Relaxed structures: Ce2ZrO6

In Ce2ZrO6, every Zr atom was replaced by Ti, Sn or Hf. Each began in the structure of Ce2ZrO6, and the atoms and the lattice relaxed within its symmetry.

Ce2TiO6 (P-3m1), held on the lattice of Ce2ZrO6, relaxed in PBEsol (GPAW):
{"group": "P-3m1", "cell": {"a": 3.758, "c": 9.085}, "sites": [["Ce", "2d", "1/3", "2/3", 0.314], ["O", "2c", 0, 0, 0.2188], ["O", "2d", "1/3", "2/3", 0.0589], ["O", "2d", "1/3", "2/3", 0.595], ["Ti", "1a", 0, 0, 0]]}
